Relaxed structures: Al2Hf2O7

In Al2Hf2O7, every Hf atom was replaced by Ti or W. Each began in the structure of Al2Hf2O7, and the atoms and the lattice relaxed within its symmetry.

Al2Hf2O7 (C2/m), unstable to distortion according to a learned potential, relaxed in r2SCAN:
{"group": "C2/m", "cell": {"a": 7.511, "b": 7.253, "c": 5.217, "beta": 107.48}, "sites": [["Al", "4g", 0, 0.3174, 0], ["Hf", "4i", 0.2487, 0.5, 0.5388], ["O", "2c", 0, 0, 0.5], ["O", "4i", 0.0221, 0.5, 0.7689], ["O", "8j", 0.1934, 0.2248, 0.2301]]}

Al2Ti2O7 (C2/m), unstable to distortion according to a learned potential, relaxed in PBEsol:
{"group": "C2/m", "cell": {"a": 6.122, "b": 8.224, "c": 5.095, "beta": 102.47}, "sites": [["Al", "4g", 0, 0.3188, 0], ["O", "2c", 0, 0, 0.5], ["O", "4i", 0.0623, 0.5, 0.2486], ["O", "8j", 0.2163, 0.1845, 0.1922], ["Ti", "4i", 0.248, 0.5, 0.6105]]}

Al2W2O7 (C2/m), unstable to distortion according to a learned potential, relaxed in PBEsol:
{"group": "C2/m", "cell": {"a": 6.802, "b": 7.047, "c": 5.055, "beta": 101.87}, "sites": [["Al", "4g", 0, 0.3001, 0], ["O", "2c", 0, 0, 0.5], ["O", "4i", 0.0434, 0.5, 0.7797], ["O", "8j", 0.2124, 0.247, 0.254], ["W", "4i", 0.2259, 0.5, 0.5047]]}

Al2W2O7 (C2/m), held on the lattice of Al2Hf2O7, relaxed in r2SCAN (doubtful):
{"group": "C2/m", "cell": {"a": 7.509, "b": 7.258, "c": 5.219, "beta": 107.52}, "sites": [["Al", "4g", 0, 0.3164, 0], ["O", "2c", 0, 0, 0.5], ["O", "4i", 0.012, 0.5, 0.7614], ["O", "8j", 0.1899, 0.2123, 0.2326], ["W", "4i", 0.2445, 0, 0.4711]]}

Al2W2O7 (C2/m), held on the lattice of Al2Hf2O7, relaxed in PBEsol:
{"group": "C2/m", "cell": {"a": 7.501, "b": 7.164, "c": 5.18, "beta": 106.46}, "sites": [["Al", "4g", 0, 0.3154, 0], ["O", "2c", 0, 0, 0.5], ["O", "4i", 0.0336, 0.5, 0.7631], ["O", "8j", 0.1927, 0.2322, 0.2543], ["W", "4i", 0.2469, 0.5, 0.5098]]}
